Relaxed structures: GaAl2As2Sb

In GaAl2As2Sb, every Al atom was replaced by B or In. Each began in the structure of GaAl2As2Sb, and the atoms and the lattice relaxed within its symmetry.

GaAl2As2Sb (P3m1), relaxed in r2SCAN (our DFT code):
{"group": "P3m1", "cell": {"a": 4.131, "c": 10.127}, "sites": [["Al", "1a", 0, 0, 0.9999], ["Al", "1c", "2/3", "1/3", 0.6813], ["As", "1a", 0, 0, 0.2429], ["As", "1c", "2/3", "1/3", 0.9245], ["Ga", "1b", "1/3", "2/3", 0.3203], ["Sb", "1b", "1/3", "2/3", 0.5812]]}

GaAl2As2Sb (P3m1), relaxed in r2SCAN+rVV10 (our DFT code):
{"group": "P3m1", "cell": {"a": 4.118, "c": 10.098}, "sites": [["Al", "1a", 0, 0, 0], ["Al", "1c", "2/3", "1/3", 0.6813], ["As", "1a", 0, 0, 0.2431], ["As", "1c", "2/3", "1/3", 0.9246], ["Ga", "1b", "1/3", "2/3", 0.3202], ["Sb", "1b", "1/3", "2/3", 0.5808]]}

GaAl2As2Sb (P3m1), relaxed in HSE06 (our DFT code):
{"group": "P3m1", "cell": {"a": 4.133, "c": 10.133}, "sites": [["Al", "1a", 0, 0, 0.9998], ["Al", "1c", "2/3", "1/3", 0.6812], ["As", "1a", 0, 0, 0.2429], ["As", "1c", "2/3", "1/3", 0.9243], ["Ga", "1b", "1/3", "2/3", 0.3203], ["Sb", "1b", "1/3", "2/3", 0.5815]]}

GaAl2As2Sb (P3m1), relaxed in sX-LDA (VASP):
{"group": "P3m1", "cell": {"a": 4.073, "c": 9.979}, "sites": [["Al", "1a", 0, 0, 0.9996], ["Al", "1c", "2/3", "1/3", 0.6816], ["As", "1a", 0, 0, 0.2423], ["As", "1c", "2/3", "1/3", 0.9245], ["Ga", "1b", "1/3", "2/3", 0.3201], ["Sb", "1b", "1/3", "2/3", 0.582]]}

GaAl2As2Sb (P3m1), relaxed in LDA (CP2K):
{"group": "P3m1", "cell": {"a": 4.092, "c": 10.024}, "sites": [["Al", "1a", 0, 0, 0], ["Al", "1c", "2/3", "1/3", 0.6806], ["As", "1a", 0, 0, 0.2433], ["As", "1c", "2/3", "1/3", 0.9244], ["Ga", "1b", "1/3", "2/3", 0.3205], ["Sb", "1b", "1/3", "2/3", 0.5813]]}

GaB2As2Sb (P3m1), relaxed in r2SCAN (our DFT code):
{"group": "P3m1", "cell": {"a": 3.7, "c": 9.174}, "sites": [["As", "1a", 0, 0, 0.2159], ["As", "1c", "2/3", "1/3", 0.919], ["B", "1a", 0, 0, 0.9903], ["B", "1c", "2/3", "1/3", 0.6935], ["Ga", "1b", "1/3", "2/3", 0.3223], ["Sb", "1b", "1/3", "2/3", 0.6091]]}

GaB2As2Sb (P3m1), relaxed in PBEsol (our DFT code):
{"group": "P3m1", "cell": {"a": 3.682, "c": 9.149}, "sites": [["As", "1a", 0, 0, 0.2149], ["As", "1c", "2/3", "1/3", 0.9192], ["B", "1a", 0, 0, 0.9894], ["B", "1c", "2/3", "1/3", 0.6937], ["Ga", "1b", "1/3", "2/3", 0.3232], ["Sb", "1b", "1/3", "2/3", 0.6097]]}

GaB2As2Sb (P3m1), relaxed in r2SCAN+rVV10 (our DFT code):
{"group": "P3m1", "cell": {"a": 3.689, "c": 9.15}, "sites": [["As", "1a", 0, 0, 0.2159], ["As", "1c", "2/3", "1/3", 0.9191], ["B", "1a", 0, 0, 0.9901], ["B", "1c", "2/3", "1/3", 0.6934], ["Ga", "1b", "1/3", "2/3", 0.3226], ["Sb", "1b", "1/3", "2/3", 0.6089]]}

GaB2As2Sb (P3m1), relaxed in HSE06 (our DFT code):
{"group": "P3m1", "cell": {"a": 3.69, "c": 9.169}, "sites": [["As", "1a", 0, 0, 0.2149], ["As", "1c", "2/3", "1/3", 0.919], ["B", "1a", 0, 0, 0.9895], ["B", "1c", "2/3", "1/3", 0.6937], ["Ga", "1b", "1/3", "2/3", 0.3229], ["Sb", "1b", "1/3", "2/3", 0.61]]}

GaB2As2Sb (P3m1), relaxed in sX-LDA (VASP):
{"group": "P3m1", "cell": {"a": 3.646, "c": 9.059}, "sites": [["As", "1a", 0, 0, 0.2144], ["As", "1c", "2/3", "1/3", 0.9189], ["B", "1a", 0, 0, 0.9892], ["B", "1c", "2/3", "1/3", 0.6943], ["Ga", "1b", "1/3", "2/3", 0.3228], ["Sb", "1b", "1/3", "2/3", 0.6103]]}

GaB2As2Sb (P3m1), relaxed in LDA (CP2K):
{"group": "P3m1", "cell": {"a": 3.66, "c": 9.073}, "sites": [["As", "1a", 0, 0, 0.2152], ["As", "1c", "2/3", "1/3", 0.9192], ["B", "1a", 0, 0, 0.9894], ["B", "1c", "2/3", "1/3", 0.6931], ["Ga", "1b", "1/3", "2/3", 0.3234], ["Sb", "1b", "1/3", "2/3", 0.6097]]}

GaIn2As2Sb (P3m1), relaxed in r2SCAN (our DFT code):
{"group": "P3m1", "cell": {"a": 4.325, "c": 10.665}, "sites": [["As", "1a", 0, 0, 0.2547], ["As", "1c", "2/3", "1/3", 0.9227], ["Ga", "1b", "1/3", "2/3", 0.3211], ["In", "1a", 0, 0, 0.0058], ["In", "1c", "2/3", "1/3", 0.6763], ["Sb", "1b", "1/3", "2/3", 0.5695]]}

GaIn2As2Sb (P3m1), relaxed in HSE06 (our DFT code):
{"group": "P3m1", "cell": {"a": 4.326, "c": 10.665}, "sites": [["As", "1a", 0, 0, 0.2544], ["As", "1c", "2/3", "1/3", 0.9226], ["Ga", "1b", "1/3", "2/3", 0.3214], ["In", "1a", 0, 0, 0.0055], ["In", "1c", "2/3", "1/3", 0.6761], ["Sb", "1b", "1/3", "2/3", 0.5701]]}
